Computed properties of Zr3Zn (Pm-3m)

The starting structure is a calculated one from the Alexandria database (agm002194061).

Method
Structure relaxed by r2SCAN in our DFT code. Relaxed separately: the hybrid HSE06 (our DFT code) and PBEsol (our DFT code).

Computing times, on virtual CPUs of a shared AMD EPYC server
Method | k-points | One run
r2SCAN (our DFT code) | 9×9×9 | 18 s on 1 CPU
r2SCAN (VASP) | 9×9×9 | not given
PBEsol (our DFT code) | 9×9×9 | 12 s on 1 CPU
SCAN (GPAW) | 9×9×9 | not given
HSE06 (our DFT code) | 9×9×9 | 26 s on 6 CPUs
One run is the wall time to compute the 4-atom cell from scratch, at fixed geometry with those k-points, plus any analysis of its bands, orbitals and charges, which differs between methods.

The plasma energy is the unscreened one, from the bands' slopes on the Fermi surface, which was sampled on a fine grid of its own, and not on the k-mesh. It is not the plasmon's energy, which is shifted by transitions between bands. Among metals that have been measured, Drude fits to optical data mostly come within 10% of such values for simple and noble metals. They are up to about 40% lower for transition metals and their compounds, and lower still for strongly correlated ones. The product ρλ of resistivity and mean free path follows from the Fermi surface alone, which was sampled on a fine grid of its own, and not on the k-mesh. It assumes one mean free path λ for all electrons, and gives neither ρ nor λ by itself. The smaller it is, the less resistivity a thin film's or wire's surfaces add. As a guide to real films it is rough: among metals that have been measured, fits to resistivity against thickness match it for some, and are larger for most, at times tenfold. HSE06 tends to make a metal's bands too wide and its moments too large, so a GGA is often nearer to measurement.

Properties
Property | r2SCAN | HSE06 | PBEsol
Formation energy (eV/atom) | −0.135 | −0.084 | −0.156
Volume per atom (Å³) | 20.47 | 20.61 | 19.71
Drude plasma energy (mean over directions), in eV | 3.60 | n/a | 3.89
Resistivity times mean free path, ρλ (mean over directions), in 10⁻¹⁶ Ω m² | 15.41 | n/a | 13.64

It has no band gap in r2SCAN, and the states at the Fermi level are mainly Zr d. It has none in HSE06 either.

Stability
At 0 K, r2SCAN finds no imaginary vibration at the zone centre.

Structure
Cubic, Pm-3m (No. 221), with a = 4.343 Å
Zn 1a (0, 0, 0)
Zr 3c (0, 1/2, 1/2)